Relaxed structures: Ga2AlSbAs2

In Ga2AlSbAs2, every Al atom was replaced by B or In. Each began in the structure of Ga2AlSbAs2, and the atoms and the lattice relaxed within its symmetry.

Ga2AlSbAs2 (P3m1), relaxed in vdW-DF-C09 (SIESTA):
{"group": "P3m1", "cell": {"a": 4.162, "c": 10.204}, "sites": [["Al", "1a", 0, 0, 0.0142], ["As", "1a", 0, 0, 0.2569], ["As", "1c", "2/3", "1/3", 0.577], ["Ga", "1b", "1/3", "2/3", 0.6537], ["Ga", "1c", "2/3", "1/3", 0.3337], ["Sb", "1b", "1/3", "2/3", 0.9145]]}

Ga2InSbAs2 (P3m1), relaxed in vdW-DF-C09 (SIESTA):
{"group": "P3m1", "cell": {"a": 4.241, "c": 10.5}, "sites": [["As", "1a", 0, 0, 0.2697], ["As", "1c", "2/3", "1/3", 0.5768], ["Ga", "1b", "1/3", "2/3", 0.646], ["Ga", "1c", "2/3", "1/3", 0.3392], ["In", "1a", 0, 0, 0.0182], ["Sb", "1b", "1/3", "2/3", 0.9001]]}
